Relaxed structures: Ti4AuSiN2

In Ti4AuSiN2, one Si atom in 4 was replaced by Ge, As or In. All runs used one cell of 32 atoms, in which the atoms and the lattice relaxed.

Ti4AuSiN2 (P-6m2), relaxed in r2SCAN-L (VASP):
{"group": "P-6m2", "cell": {"a": 3.015, "c": 13.115}, "sites": [["Au", "1a", 0, 0, 0], ["N", "2i", "2/3", "1/3", 0.2572], ["Si", "1d", "1/3", "2/3", 0.5], ["Ti", "2g", 0, 0, 0.3479], ["Ti", "2h", "1/3", "2/3", 0.1718]]}

Ge substituting for Si in Ti4AuSiN2 (P-6m2), 1 in 4, relaxed in r2SCAN (VASP):
{"group": "P-6m2", "cell": {"a": 6.03, "c": 13.116}, "sites": [["Au", "1c", "1/3", "2/3", 0], ["Au", "3j", 0.333, 0.1665, 0], ["Ge", "1b", 0, 0, 0.5], ["N", "2i", "2/3", "1/3", 0.2552], ["N", "6n", 0.1669, 0.3338, 0.2558], ["Si", "3k", 0.5026, 0.0052, 0.5], ["Ti", "2g", 0, 0, 0.1704], ["Ti", "2h", "1/3", "2/3", 0.3478], ["Ti", "6n", 0.0006, 0.5003, 0.1701], ["Ti", "6n", 0.335, 0.1675, 0.3456]]}

Ge substituting for Si in Ti4AuSiN2 (P-6m2), 1 in 4, relaxed in PBEsol (VASP):
{"group": "P-6m2", "cell": {"a": 5.96, "c": 13.106}, "sites": [["Au", "1c", "1/3", "2/3", 0], ["Au", "3j", 0.3331, 0.1665, 0], ["Ge", "1b", 0, 0, 0.5], ["N", "2i", "2/3", "1/3", 0.2553], ["N", "6n", 0.1669, 0.3338, 0.2559], ["Si", "3k", 0.5019, 0.0038, 0.5], ["Ti", "2g", 0, 0, 0.1708], ["Ti", "2h", "1/3", "2/3", 0.3465], ["Ti", "6n", 0.0005, 0.5002, 0.1706], ["Ti", "6n", 0.3348, 0.1674, 0.3448]]}

Ge substituting for Si in Ti4AuSiN2 (P-6m2), 1 in 4, relaxed in r2SCAN-L (VASP):
{"group": "P-6m2", "cell": {"a": 6.04, "c": 13.135}, "sites": [["Au", "1c", "1/3", "2/3", 0], ["Au", "3j", 0.3331, 0.1665, 0], ["Ge", "1b", 0, 0, 0.5], ["N", "2i", "2/3", "1/3", 0.2561], ["N", "6n", 0.1669, 0.3339, 0.2569], ["Si", "3k", 0.5028, 0.0056, 0.5], ["Ti", "2g", 0, 0, 0.1716], ["Ti", "2h", "1/3", "2/3", 0.3487], ["Ti", "6n", 0.0006, 0.5003, 0.1714], ["Ti", "6n", 0.3351, 0.1676, 0.3463]]}

As substituting for Si in Ti4AuSiN2 (P-6m2), 1 in 4, relaxed in r2SCAN (VASP):
{"group": "P-6m2", "cell": {"a": 6.066, "c": 12.976}, "sites": [["As", "1b", 0, 0, 0.5], ["Au", "1c", "1/3", "2/3", 0], ["Au", "3j", 0.333, 0.1665, 0], ["N", "2i", "2/3", "1/3", 0.2575], ["N", "6n", 0.1668, 0.3336, 0.2571], ["Si", "3k", 0.0016, 0.5008, 0.5], ["Ti", "2g", 0, 0, 0.1717], ["Ti", "2h", "1/3", "2/3", 0.3487], ["Ti", "6n", 0, 0.5, 0.1716], ["Ti", "6n", 0.3337, 0.1668, 0.3483]]}

As substituting for Si in Ti4AuSiN2 (P-6m2), 1 in 4, relaxed in PBEsol (VASP):
{"group": "P-6m2", "cell": {"a": 5.994, "c": 12.972}, "sites": [["As", "1b", 0, 0, 0.5], ["Au", "1c", "1/3", "2/3", 0], ["Au", "3j", 0.3332, 0.1666, 0], ["N", "2i", "2/3", "1/3", 0.2572], ["N", "6n", 0.1668, 0.3336, 0.2568], ["Si", "3k", 0.0021, 0.5011, 0.5], ["Ti", "2g", 0, 0, 0.1719], ["Ti", "2h", "1/3", "2/3", 0.3472], ["Ti", "6n", 0.0001, 0.5, 0.1718], ["Ti", "6n", 0.3335, 0.1668, 0.3469]]}

As substituting for Si in Ti4AuSiN2 (P-6m2), 1 in 4, relaxed in r2SCAN-L (VASP):
{"group": "P-6m2", "cell": {"a": 6.077, "c": 12.991}, "sites": [["As", "1b", 0, 0, 0.5], ["Au", "1c", "1/3", "2/3", 0], ["Au", "3j", 0.3331, 0.1665, 0], ["N", "2i", "2/3", "1/3", 0.2586], ["N", "6n", 0.1669, 0.3338, 0.2582], ["Si", "3k", 0.0003, 0.5001, 0.5], ["Ti", "2g", 0, 0, 0.173], ["Ti", "2h", "1/3", "2/3", 0.3499], ["Ti", "6n", 0.0001, 0.5, 0.1729], ["Ti", "6n", 0.3338, 0.1669, 0.349]]}

In substituting for Si in Ti4AuSiN2 (P-6m2), 1 in 4, relaxed in r2SCAN (VASP):
{"group": "P-6m2", "cell": {"a": 6.038, "c": 13.267}, "sites": [["Au", "1c", "1/3", "2/3", 0], ["Au", "3j", 0.3324, 0.1662, 0], ["In", "1b", 0, 0, 0.5], ["N", "2i", "2/3", "1/3", 0.2506], ["N", "6n", 0.1676, 0.3352, 0.2534], ["Si", "3k", 0.5098, 0.0196, 0.5], ["Ti", "2g", 0, 0, 0.1689], ["Ti", "2h", "1/3", "2/3", 0.3484], ["Ti", "6n", 0.0022, 0.5011, 0.1679], ["Ti", "6n", 0.339, 0.1695, 0.3397]]}

In substituting for Si in Ti4AuSiN2 (P-6m2), 1 in 4, relaxed in PBEsol (VASP):
{"group": "P-6m2", "cell": {"a": 5.977, "c": 13.222}, "sites": [["Au", "1c", "1/3", "2/3", 0], ["Au", "3j", 0.3324, 0.1662, 0], ["In", "1b", 0, 0, 0.5], ["N", "2i", "2/3", "1/3", 0.251], ["N", "6n", 0.1675, 0.3351, 0.2538], ["Si", "3k", 0.5081, 0.0161, 0.5], ["Ti", "2g", 0, 0, 0.1696], ["Ti", "2h", "1/3", "2/3", 0.3469], ["Ti", "6n", 0.002, 0.501, 0.1685], ["Ti", "6n", 0.3389, 0.1694, 0.3394]]}

In substituting for Si in Ti4AuSiN2 (P-6m2), 1 in 4, relaxed in r2SCAN-L (VASP):
{"group": "P-6m2", "cell": {"a": 6.046, "c": 13.293}, "sites": [["Au", "1c", "1/3", "2/3", 0], ["Au", "3j", 0.3325, 0.1663, 0], ["In", "1b", 0, 0, 0.5], ["N", "2i", "2/3", "1/3", 0.2514], ["N", "6n", 0.1677, 0.3353, 0.2544], ["Si", "3k", 0.5104, 0.0209, 0.5], ["Ti", "2g", 0, 0, 0.1701], ["Ti", "2h", "1/3", "2/3", 0.3494], ["Ti", "6n", 0.0024, 0.5012, 0.1691], ["Ti", "6n", 0.3391, 0.1696, 0.3402]]}
